Relaxed structures: TiAl2

Biaxial strain was applied to TiAl2 in the (100) plane. Positive strain is tensile. The atoms and the rest of the lattice relaxed, so that the only stress is the imposed one.

TiAl2 (I41/amd), -0.8% biaxial strain in the (100) plane, relaxed in r2SCAN (VASP):
{"group": "Imma", "cell": {"a": 3.918, "b": 3.969, "c": 23.952}, "sites": [["Al", "4e", 0, 0.25, 0.3749], ["Al", "4e", 0, 0.25, 0.5388], ["Al", "4e", 0, 0.25, 0.7112], ["Al", "4e", 0, 0.25, 0.875], ["Ti", "4e", 0, 0.25, 0.047], ["Ti", "4e", 0, 0.25, 0.2032]]}

TiAl2 (I41/amd), -0.8% biaxial strain in the (100) plane, relaxed in PBEsol (VASP):
{"group": "Imma", "cell": {"a": 3.904, "b": 3.957, "c": 23.91}, "sites": [["Al", "4e", 0, 0.25, 0.375], ["Al", "4e", 0, 0.25, 0.5386], ["Al", "4e", 0, 0.25, 0.7113], ["Al", "4e", 0, 0.25, 0.8749], ["Ti", "4e", 0, 0.25, 0.047], ["Ti", "4e", 0, 0.25, 0.2032]]}

TiAl2 (I41/amd), -1.6% biaxial strain in the (100) plane, relaxed in r2SCAN (VASP):
{"group": "Imma", "cell": {"a": 3.886, "b": 3.99, "c": 23.759}, "sites": [["Al", "4e", 0, 0.25, 0.1252], ["Al", "4e", 0, 0.25, 0.625], ["Al", "4e", 0, 0.25, 0.789], ["Al", "4e", 0, 0.25, 0.9612], ["Ti", "4e", 0, 0.25, 0.2966], ["Ti", "4e", 0, 0.25, 0.453]]}

TiAl2 (I41/amd), -1.6% biaxial strain in the (100) plane, relaxed in PBEsol (VASP):
{"group": "Imma", "cell": {"a": 3.873, "b": 3.977, "c": 23.718}, "sites": [["Al", "4e", 0, 0.25, 0.1251], ["Al", "4e", 0, 0.25, 0.6251], ["Al", "4e", 0, 0.25, 0.7888], ["Al", "4e", 0, 0.25, 0.9614], ["Ti", "4e", 0, 0.25, 0.2966], ["Ti", "4e", 0, 0.25, 0.453]]}

TiAl2 (I41/amd), -2.4% biaxial strain in the (100) plane, relaxed in r2SCAN (VASP):
{"group": "Imma", "cell": {"a": 3.854, "b": 4.01, "c": 23.565}, "sites": [["Al", "4e", 0, 0.25, 0.1253], ["Al", "4e", 0, 0.25, 0.6249], ["Al", "4e", 0, 0.25, 0.7891], ["Al", "4e", 0, 0.25, 0.9611], ["Ti", "4e", 0, 0.25, 0.2965], ["Ti", "4e", 0, 0.25, 0.453]]}

TiAl2 (I41/amd), -2.4% biaxial strain in the (100) plane, relaxed in PBEsol (VASP):
{"group": "Imma", "cell": {"a": 3.841, "b": 3.998, "c": 23.525}, "sites": [["Al", "4e", 0, 0.25, 0.1252], ["Al", "4e", 0, 0.25, 0.6251], ["Al", "4e", 0, 0.25, 0.7889], ["Al", "4e", 0, 0.25, 0.9613], ["Ti", "4e", 0, 0.25, 0.2964], ["Ti", "4e", 0, 0.25, 0.453]]}

TiAl2 (I41/amd), -2.4% biaxial strain in the (100) plane, other dimensions held, relaxed in r2SCAN (VASP):
{"group": "Imma", "cell": {"a": 3.854, "b": 3.949, "c": 23.565}, "sites": [["Al", "4e", 0, 0.25, 0.3748], ["Al", "4e", 0, 0.25, 0.539], ["Al", "4e", 0, 0.25, 0.7109], ["Al", "4e", 0, 0.25, 0.8751], ["Ti", "4e", 0, 0.25, 0.0469], ["Ti", "4e", 0, 0.25, 0.2034]]}

TiAl2 (I41/amd), -2.4% biaxial strain in the (100) plane, other dimensions held, relaxed in PBEsol (VASP):
{"group": "Imma", "cell": {"a": 3.841, "b": 3.936, "c": 23.525}, "sites": [["Al", "4e", 0, 0.25, 0.1251], ["Al", "4e", 0, 0.25, 0.625], ["Al", "4e", 0, 0.25, 0.7889], ["Al", "4e", 0, 0.25, 0.9612], ["Ti", "4e", 0, 0.25, 0.2966], ["Ti", "4e", 0, 0.25, 0.4531]]}
